Relaxed structures: LaTaO4

In LaTaO4, one Ta atom in 4 was replaced by Nb or Sn. All runs used one cell of 24 atoms, in which the atoms and the lattice relaxed.

LaTaO4 (Cmc21), relaxed in PBE0-1/3 (our DFT code):
{"group": "Cmc2_1", "cell": {"a": 3.933, "b": 14.727, "c": 5.629}, "sites": [["La", "4a", 0, 0.1728, 0.5119], ["O", "4a", 0, 0.0872, 0.9291], ["O", "4a", 0, 0.3018, 0.2574], ["O", "4a", 0, 0.337, 0.7297], ["O", "4a", 0, 0.4701, 0.1226], ["Ta", "4a", 0, 0.4152, 0.4634]]}

Nb substituting for Ta in LaTaO4 (Cmc21), 1 in 4, relaxed in HSE06 (our DFT code):
24
Lattice="-3.9367 -0.0048 -5.6439 3.9367 -0.005 -5.6439 -1.9682 -7.3841 -0.0064" pbc="T T T"
La -1.969 -4.816 -8.552
Ta -1.967 -1.256 -8.255
O 0.003 -1.295 -8.043
O -1.967 -2.933 -7.088
O 1.967 -2.943 -7.094
O -3.933 -4.986 -6.956
O -0.004 -4.995 -6.953
O 1.986 -0.456 -6.318
O -1.987 -0.442 -6.334
La 0.013 -2.564 -5.726
La -3.949 -2.547 -5.731
Ta -3.936 -6.129 -5.451
Ta -0.001 -6.147 -5.448
O -1.97 -6.112 -5.242
O 1.97 -6.085 -5.238
O -3.929 -4.458 -4.284
O -0.008 -4.456 -4.283
O -1.974 -2.4 -4.111
O 1.974 -2.415 -4.11
O -3.939 -6.959 -3.516
O 0.003 -6.949 -3.518
La -1.967 -4.824 -2.898
Nb -1.969 -1.253 -2.634
O -0.002 -1.301 -2.419

Nb substituting for Ta in LaTaO4 (Cmc21), 1 in 4, relaxed in PBEsol (our DFT code):
24
Lattice="-3.939 -0.004 -5.6081 3.939 -0.004 -5.6081 -1.9695 -7.3204 -0.0053" pbc="T T T"
La -1.97 -4.791 -8.496
Ta -1.969 -1.256 -8.203
O 0.001 -1.282 -8
O -1.968 -2.929 -7.038
O 1.968 -2.937 -7.042
O -3.936 -4.917 -6.924
O -0.003 -4.925 -6.922
O -1.985 -0.46 -6.277
O 1.985 -0.473 -6.262
La -3.949 -2.514 -5.694
La 0.01 -2.526 -5.69
Ta -3.939 -6.065 -5.414
Ta 0 -6.08 -5.412
O -1.971 -6.057 -5.216
O 1.971 -6.035 -5.212
O -3.933 -4.397 -4.249
O -0.006 -4.397 -4.248
O -1.974 -2.407 -4.103
O 1.974 -2.416 -4.1
O -3.942 -6.871 -3.478
O 0.002 -6.866 -3.478
La -1.969 -4.796 -2.882
Nb -1.97 -1.253 -2.614
O -0.001 -1.288 -2.409

Nb substituting for Ta in LaTaO4 (Cmc21), 1 in 4, relaxed in r2SCAN (our DFT code):
24
Lattice="-3.9517 -0.0031 -5.6563 3.9516 -0.0031 -5.6563 -1.9758 -7.3457 -0.0042" pbc="T T T"
La -1.976 -4.827 -8.56
Ta -1.975 -1.254 -8.275
O -0.001 -1.269 -8.072
O -1.974 -2.927 -7.109
O 1.974 -2.938 -7.114
O -3.947 -4.953 -6.971
O -0.005 -4.963 -6.968
O -1.994 -0.454 -6.336
O 1.994 -0.469 -6.316
La -3.962 -2.503 -5.734
La 0.011 -2.516 -5.728
Ta -3.951 -6.09 -5.461
Ta -0.001 -6.105 -5.456
O -1.978 -6.095 -5.264
O 1.978 -6.065 -5.263
O -3.943 -4.421 -4.294
O -0.008 -4.421 -4.292
O -1.981 -2.393 -4.131
O 1.981 -2.404 -4.125
O -3.956 -6.896 -3.511
O 0.004 -6.893 -3.51
La -1.976 -4.839 -2.894
Nb -1.977 -1.253 -2.64
O 0.001 -1.275 -2.438

Nb substituting for Ta in LaTaO4 (Cmc21), 1 in 4, relaxed in GAM (VASP):
24
Lattice="-3.9411 -0.0026 -5.7504 3.941 -0.0038 -5.7504 -1.9694 -7.5525 -0.0042" pbc="T T T"
La -1.972 -4.883 -8.739
Ta -1.966 -1.25 -8.438
O 0.003 -1.323 -8.156
O -1.968 -3.003 -7.213
O 1.972 -3.032 -7.21
O -3.933 -5.164 -7.092
O -0.009 -5.18 -7.082
O -1.99 -0.419 -6.441
O 1.989 -0.442 -6.408
La -3.954 -2.622 -5.863
La 0.018 -2.649 -5.857
Ta -3.943 -6.286 -5.595
Ta -0.004 -6.315 -5.581
O -1.974 -6.251 -5.306
O 1.974 -6.221 -5.306
O -3.933 -4.554 -4.367
O -0.009 -4.55 -4.358
O -1.977 -2.394 -4.183
O 1.98 -2.41 -4.174
O -3.942 -7.145 -3.566
O 0.005 -7.14 -3.571
La -1.973 -4.899 -2.976
Nb -1.97 -1.244 -2.721
O 0 -1.33 -2.427

Nb substituting for Ta in LaTaO4 (Cmc21), 1 in 4, relaxed in r2SCAN+D3(BJ)-ATM (our DFT code):
24
Lattice="-3.9484 -0.0033 -5.6456 3.9484 -0.0034 -5.6456 -1.9741 -7.3126 -0.0045" pbc="T T T"
La -1.974 -4.817 -8.541
Ta -1.973 -1.252 -8.258
O -0.001 -1.258 -8.06
O -1.973 -2.919 -7.096
O 1.973 -2.93 -7.102
O -3.943 -4.927 -6.961
O -0.005 -4.936 -6.959
O -1.993 -0.462 -6.319
O 1.993 -0.476 -6.299
La -3.959 -2.48 -5.721
La 0.011 -2.491 -5.714
Ta -3.948 -6.059 -5.449
Ta -0.001 -6.074 -5.446
O -1.976 -6.077 -5.258
O 1.976 -6.043 -5.26
O -3.938 -4.396 -4.287
O -0.01 -4.396 -4.285
O -1.98 -2.385 -4.126
O 1.98 -2.398 -4.12
O -3.956 -6.856 -3.499
O 0.007 -6.853 -3.5
La -1.974 -4.83 -2.884
Nb -1.975 -1.251 -2.634
O 0.001 -1.262 -2.44

Nb substituting for Ta in LaTaO4 (Cmc21), 1 in 4, relaxed in PBE0-1/3 (our DFT code):
24
Lattice="-3.9296 -0.0052 -5.6353 3.9295 -0.0051 -5.6353 -1.9648 -7.3479 -0.0067" pbc="T T T"
La -1.966 -4.806 -8.535
Ta -1.964 -1.252 -8.241
O 0.003 -1.283 -8.035
O -1.964 -2.92 -7.081
O 1.964 -2.928 -7.089
O -3.926 -4.964 -6.945
O -0.003 -4.972 -6.943
O 1.981 -0.462 -6.304
O -1.981 -0.449 -6.32
La -3.942 -2.52 -5.719
La 0.012 -2.535 -5.714
Ta -3.929 -6.097 -5.442
Ta 0 -6.114 -5.439
O -1.967 -6.09 -5.238
O 1.967 -6.064 -5.236
O -3.921 -4.436 -4.283
O -0.008 -4.435 -4.282
O -1.97 -2.385 -4.103
O 1.97 -2.403 -4.103
O -3.933 -6.918 -3.508
O 0.003 -6.908 -3.51
La -1.963 -4.815 -2.89
Nb -1.966 -1.249 -2.629
O -0.003 -1.287 -2.418

Sn substituting for Ta in LaTaO4 (Cmc21), 1 in 4, spin-polarized, relaxed in HSE06 (our DFT code):
24
Lattice="-3.9344 0.0276 -5.6904 3.9432 0.0314 -5.6966 -1.9727 -7.32 0.0409" pbc="T T T"
La -1.953 -4.785 -8.627
Ta -1.964 -1.235 -8.36
O -0.051 -1.23 -8.002
O -2.009 -2.876 -7.217
O -3.841 -4.966 -6.934
O -0.088 -4.899 -6.898
O -2.08 -0.46 -6.28
O 2.087 -0.45 -6.293
La -3.975 -2.556 -5.859
La 0.029 -2.58 -5.851
Ta -3.913 -6.066 -5.388
Ta -0.014 -6.055 -5.38
O 1.972 -5.808 -5.328
O -1.962 -6.228 -5.141
O -1.98 -2.084 -4.415
O -3.769 -4.34 -4.281
O -0.155 -4.38 -4.239
O 1.971 -2.389 -4.185
O 0.172 -6.826 -3.485
O -4.086 -6.68 -3.426
La -1.977 -5.131 -2.729
Sn -1.988 -1.129 -2.558
O 0.052 -1.057 -2.524
O -1.931 -2.983 -1.679

Sn substituting for Ta in LaTaO4 (Cmc21), 1 in 4, spin-polarized, relaxed in PBEsol (our DFT code):
24
Lattice="-3.9255 0.0551 -5.6501 3.9397 0.0384 -5.66 -1.9507 -7.2482 0.064" pbc="T T T"
La -1.934 -4.713 -8.547
Ta -1.945 -1.195 -8.302
O -0.047 -1.152 -7.86
O -1.985 -2.821 -7.148
O -3.794 -4.859 -6.878
O -0.097 -4.814 -6.841
O -2.195 -0.417 -6.274
O 2.183 -0.443 -6.261
La -3.944 -2.463 -5.803
La 0.012 -2.507 -5.732
Ta -3.887 -5.968 -5.332
Ta 0.003 -5.984 -5.337
O 1.992 -5.672 -5.3
O -1.942 -6.219 -5.113
O -2.011 -2.123 -4.387
O -3.712 -4.269 -4.205
O -0.158 -4.32 -4.167
O 2.019 -2.402 -4.16
O 0.238 -6.741 -3.445
O -4.084 -6.584 -3.385
La -1.957 -5.072 -2.659
Sn -1.991 -1.158 -2.583
O 0.057 -1.058 -2.618
O -1.939 -2.977 -1.61

Sn substituting for Ta in LaTaO4 (Cmc21), 1 in 4, spin-polarized, relaxed in r2SCAN (our DFT code):
24
Lattice="-3.943 0.034 -5.7022 3.9523 0.0328 -5.7088 -1.9725 -7.2827 0.0463" pbc="T T T"
La -1.96 -4.77 -8.635
Ta -1.965 -1.223 -8.381
O -0.051 -1.211 -8.006
O -2.021 -2.856 -7.232
O -3.83 -4.942 -6.949
O -0.1 -4.868 -6.915
O -2.109 -0.468 -6.282
O 2.102 -0.457 -6.31
La -3.972 -2.498 -5.851
La 0.019 -2.514 -5.832
Ta -3.912 -6.02 -5.388
Ta -0.013 -6.016 -5.396
O 1.981 -5.761 -5.368
O -1.963 -6.231 -5.152
O -1.984 -2.091 -4.422
O -3.761 -4.31 -4.282
O -0.166 -4.348 -4.243
O 1.981 -2.387 -4.192
O 0.207 -6.785 -3.494
O -4.113 -6.643 -3.432
La -1.973 -5.127 -2.704
Sn -1.991 -1.142 -2.581
O 0.056 -1.007 -2.561
O -1.925 -2.98 -1.671

Sn substituting for Ta in LaTaO4 (Cmc21), 1 in 4, spin-polarized, relaxed in GAM (VASP):
24
Lattice="-3.9548 0.0135 -5.7795 3.965 0.0082 -5.7866 -1.9746 -7.4931 0.0169" pbc="T T T"
La -1.957 -4.953 -8.757
Ta -1.975 -1.298 -8.568
O -0.069 -1.281 -8.108
O -2.013 -2.979 -7.362
O 2.018 -3.02 -7.449
O -3.881 -5.164 -7.053
O -0.062 -5.056 -7.007
O 2.089 -0.412 -6.435
O -2.093 -0.481 -6.313
La -3.951 -2.632 -5.953
La -0.016 -2.687 -5.941
Ta -3.921 -6.263 -5.507
Ta 0.017 -6.243 -5.522
O 1.989 -6.004 -5.369
O -1.964 -6.312 -5.274
O -1.996 -2.198 -4.464
O -0.098 -4.499 -4.302
O -3.829 -4.445 -4.346
O 1.997 -2.381 -4.304
O 0.13 -7.04 -3.578
O -4.05 -6.84 -3.495
La -1.98 -5.131 -2.859
Sn -1.998 -1.17 -2.64
O 0.073 -1.177 -2.523

Sn substituting for Ta in LaTaO4 (Cmc21), 1 in 4, spin-polarized, relaxed in r2SCAN+D3(BJ)-ATM (our DFT code):
24
Lattice="-3.9376 0.0383 -5.6926 3.9471 0.0348 -5.6993 -1.9677 -7.2519 0.0504" pbc="T T T"
La -1.955 -4.747 -8.617
Ta -1.961 -1.212 -8.362
O -0.049 -1.192 -7.985
O -2.016 -2.839 -7.217
O -3.817 -4.912 -6.936
O -0.104 -4.841 -6.903
O -2.122 -0.465 -6.276
O 2.111 -0.46 -6.296
La -3.969 -2.479 -5.841
La 0.022 -2.49 -5.813
Ta -3.904 -5.988 -5.374
Ta -0.012 -5.985 -5.383
O 1.981 -5.723 -5.365
O -1.958 -6.225 -5.141
O -1.986 -2.083 -4.415
O -3.743 -4.286 -4.27
O -0.174 -4.323 -4.233
O 1.984 -2.384 -4.182
O 0.219 -6.749 -3.484
O -4.113 -6.612 -3.424
La -1.968 -5.117 -2.685
Sn -1.989 -1.14 -2.576
O 0.055 -0.992 -2.576
O -1.923 -2.972 -1.666

Sn substituting for Ta in LaTaO4 (Cmc21), 1 in 4, spin-polarized, relaxed in PBE0-1/3 (our DFT code):
24
Lattice="-3.9265 0.0299 -5.6816 3.9356 0.0333 -5.688 -1.9684 -7.2964 0.0438" pbc="T T T"
La -1.946 -4.759 -8.612
Ta -1.96 -1.22 -8.337
O -0.047 -1.215 -7.985
O -1.996 -2.859 -7.197
O -3.834 -4.933 -6.919
O -0.086 -4.895 -6.893
O 2.085 -0.454 -6.276
O -2.077 -0.438 -6.299
La -3.974 -2.551 -5.852
La 0.039 -2.554 -5.838
Ta -3.903 -6.044 -5.383
Ta -0.015 -6.03 -5.369
O 1.968 -5.785 -5.319
O -1.957 -6.211 -5.137
O -1.981 -2.086 -4.39
O -3.755 -4.328 -4.272
O -0.158 -4.363 -4.239
O 1.972 -2.384 -4.168
O 0.165 -6.798 -3.476
O -4.075 -6.672 -3.431
La -1.971 -5.124 -2.718
Sn -1.984 -1.123 -2.54
O 0.046 -1.064 -2.529
O -1.937 -2.974 -1.67
